Relaxed structures: TiSn3S8

In TiSn3S8, one Sn atom in 6 was replaced by Al, In or Bi. All runs used one cell of 24 atoms, in which the atoms and the lattice relaxed.

Al substituting for Sn in TiSn3S8 (R-3m), 1 in 6, relaxed in r2SCAN (VASP):
{"group": "C2/m", "cell": {"a": 12.454, "b": 7.418, "c": 12.398, "beta": 111.27}, "sites": [["Al", "2d", 0, 0.5, 0.5], ["S", "4i", 0.1199, 0.5, 0.3816], ["S", "4i", 0.1231, 0, 0.8736], ["S", "4i", 0.1247, 0.5, 0.8693], ["S", "4i", 0.1307, 0, 0.3656], ["S", "8j", 0.1212, 0.2666, 0.6231], ["S", "8j", 0.133, 0.238, 0.1305], ["Sn", "2a", 0, 0, 0], ["Sn", "4e", 0.25, 0.25, 0], ["Sn", "4f", 0.25, 0.25, 0.5], ["Ti", "4i", 0.2352, 0.5, 0.7425]]}

Al substituting for Sn in TiSn3S8 (R-3m), 1 in 6, relaxed in PBEsol (VASP):
{"group": "C2/m", "cell": {"a": 12.385, "b": 7.375, "c": 12.176, "beta": 111.54}, "sites": [["Al", "2d", 0, 0.5, 0.5], ["S", "4i", 0.1179, 0.5, 0.3784], ["S", "4i", 0.121, 0.5, 0.8675], ["S", "4i", 0.1217, 0, 0.8697], ["S", "4i", 0.1295, 0, 0.3624], ["S", "8j", 0.12, 0.2635, 0.6247], ["S", "8j", 0.1336, 0.2392, 0.1334], ["Sn", "2a", 0, 0, 0], ["Sn", "4e", 0.25, 0.25, 0], ["Sn", "4f", 0.25, 0.25, 0.5], ["Ti", "4i", 0.2326, 0.5, 0.7428]]}

In substituting for Sn in TiSn3S8 (R-3m), 1 in 6, relaxed in PBEsol (VASP):
{"group": "C2/m", "cell": {"a": 12.826, "b": 7.331, "c": 12.034, "beta": 109.69}, "sites": [["In", "2d", 0, 0.5, 0.5], ["S", "4i", 0.1267, 0.5, 0.3739], ["S", "4i", 0.1267, 0.5, 0.87], ["S", "4i", 0.1272, 0, 0.8711], ["S", "4i", 0.1307, 0, 0.3677], ["S", "8j", 0.131, 0.2349, 0.1324], ["S", "8j", 0.1331, 0.2529, 0.6362], ["Sn", "2a", 0, 0, 0], ["Sn", "4e", 0.25, 0.25, 0], ["Sn", "4f", 0.25, 0.25, 0.5], ["Ti", "4i", 0.2381, 0.5, 0.7439]]}

Bi substituting for Sn in TiSn3S8 (R-3m), 1 in 6, spin-polarized, relaxed in r2SCAN (VASP):
{"group": "C2/m", "cell": {"a": 13.02, "b": 7.361, "c": 12.434, "beta": 109.66}, "sites": [["Bi", "2d", 0, 0.5, 0.5], ["S", "4i", 0.1279, 0, 0.8772], ["S", "4i", 0.1314, 0, 0.3728], ["S", "4i", 0.1338, 0.5, 0.3729], ["S", "4i", 0.135, 0.5, 0.8706], ["S", "8j", 0.1287, 0.2371, 0.1278], ["S", "8j", 0.1396, 0.2565, 0.6367], ["Sn", "2a", 0, 0, 0], ["Sn", "4e", 0.25, 0.25, 0], ["Sn", "4f", 0.25, 0.25, 0.5], ["Ti", "4i", 0.2456, 0, 0.2491]]}

Bi substituting for Sn in TiSn3S8 (R-3m), 1 in 6, spin-polarized, relaxed in PBEsol (VASP):
{"group": "C2/m", "cell": {"a": 12.936, "b": 7.313, "c": 12.215, "beta": 109.52}, "sites": [["Bi", "2d", 0, 0.5, 0.5], ["S", "4i", 0.1281, 0, 0.8736], ["S", "4i", 0.131, 0.5, 0.8698], ["S", "4i", 0.131, 0, 0.371], ["S", "4i", 0.1339, 0.5, 0.3687], ["S", "8j", 0.1295, 0.2365, 0.1306], ["S", "8j", 0.1387, 0.2532, 0.6401], ["Sn", "2a", 0, 0, 0], ["Sn", "4e", 0.25, 0.25, 0], ["Sn", "4f", 0.25, 0.25, 0.5], ["Ti", "4i", 0.2479, 0.5, 0.7494]]}
